Relaxed structures: Pb2SSe

Biaxial strain was applied to Pb2SSe in the (001) plane. Positive strain is tensile. Indices refer to the conventional cell of the ordered crystal (C2/m). On the cubic axes of the simpler crystal in which S and Se aren't told apart, (001) is of the type {311}. The atoms and the rest of the lattice relaxed, so that the only stress is the imposed one.

Pb2SSe (C2/m), relaxed in r2SCAN (VASP):
{"group": "C2/m", "cell": {"a": 14.256, "b": 4.297, "c": 7.437, "beta": 99.97}, "sites": [["Pb", "2b", 0, 0.5, 0], ["Pb", "2c", 0, 0, 0.5], ["Pb", "4i", 0.2462, 0, 0.2608], ["S", "4i", 0.1218, 0.5, 0.3744], ["Se", "4i", 0.1283, 0, 0.8754]]}

Pb2SSe (C2/m), +1% biaxial strain in the (001) plane, relaxed in r2SCAN (VASP):
{"group": "C2/m", "cell": {"a": 14.399, "b": 4.34, "c": 7.374, "beta": 99.57}, "sites": [["Pb", "2b", 0, 0.5, 0], ["Pb", "2c", 0, 0, 0.5], ["Pb", "4i", 0.246, 0, 0.2606], ["S", "4i", 0.1217, 0.5, 0.3742], ["Se", "4i", 0.1284, 0, 0.8755]]}

Pb2SSe (C2/m), +1% biaxial strain in the (001) plane, relaxed in PBEsol (VASP):
{"group": "C2/m", "cell": {"a": 14.225, "b": 4.287, "c": 7.278, "beta": 99.5}, "sites": [["Pb", "2b", 0, 0.5, 0], ["Pb", "2c", 0, 0, 0.5], ["Pb", "4i", 0.2461, 0, 0.2617], ["S", "4i", 0.1213, 0.5, 0.3742], ["Se", "4i", 0.1288, 0, 0.8756]]}

Pb2SSe (C2/m), +2% biaxial strain in the (001) plane, relaxed in r2SCAN (VASP):
{"group": "C2/m", "cell": {"a": 14.542, "b": 4.383, "c": 7.312, "beta": 99.21}, "sites": [["Pb", "2b", 0, 0.5, 0], ["Pb", "2c", 0, 0, 0.5], ["Pb", "4i", 0.2458, 0, 0.2604], ["S", "4i", 0.1216, 0.5, 0.374], ["Se", "4i", 0.1285, 0, 0.8755]]}

Pb2SSe (C2/m), +2% biaxial strain in the (001) plane, relaxed in PBEsol (VASP):
{"group": "C2/m", "cell": {"a": 14.366, "b": 4.33, "c": 7.212, "beta": 99.04}, "sites": [["Pb", "2b", 0, 0.5, 0], ["Pb", "2c", 0, 0, 0.5], ["Pb", "4i", 0.2459, 0, 0.2617], ["S", "4i", 0.1212, 0.5, 0.3741], ["Se", "4i", 0.1289, 0, 0.8756]]}

Pb2SSe (C2/m), +3% biaxial strain in the (001) plane, relaxed in r2SCAN (VASP):
{"group": "C2/m", "cell": {"a": 14.684, "b": 4.426, "c": 7.254, "beta": 98.9}, "sites": [["Pb", "2b", 0, 0.5, 0], ["Pb", "2c", 0, 0, 0.5], ["Pb", "4i", 0.2456, 0, 0.2603], ["S", "4i", 0.1214, 0.5, 0.3739], ["Se", "4i", 0.1287, 0, 0.8755]]}

Pb2SSe (C2/m), +3% biaxial strain in the (001) plane, relaxed in PBEsol (VASP):
{"group": "C2/m", "cell": {"a": 14.508, "b": 4.372, "c": 7.134, "beta": 98.51}, "sites": [["Pb", "2b", 0, 0.5, 0], ["Pb", "2c", 0, 0, 0.5], ["Pb", "4i", 0.2459, 0, 0.2616], ["S", "4i", 0.1212, 0.5, 0.3741], ["Se", "4i", 0.1289, 0, 0.8755]]}

Pb2SSe (C2/m), +3% biaxial strain in the (001) plane, other dimensions held, relaxed in r2SCAN (VASP):
{"group": "C2/m", "cell": {"a": 14.684, "b": 4.426, "c": 7.444, "beta": 100.26}, "sites": [["Pb", "2b", 0, 0.5, 0], ["Pb", "2c", 0, 0, 0.5], ["Pb", "4i", 0.2464, 0, 0.2603], ["S", "4i", 0.1222, 0.5, 0.3744], ["Se", "4i", 0.128, 0, 0.8754]]}

Pb2SSe (C2/m), +3% biaxial strain in the (001) plane, other dimensions held, relaxed in PBEsol (VASP):
{"group": "C2/m", "cell": {"a": 14.506, "b": 4.372, "c": 7.352, "beta": 100.26}, "sites": [["Pb", "2b", 0, 0.5, 0], ["Pb", "2c", 0, 0, 0.5], ["Pb", "4i", 0.2464, 0, 0.2612], ["S", "4i", 0.1218, 0.5, 0.3744], ["Se", "4i", 0.1284, 0, 0.8755]]}
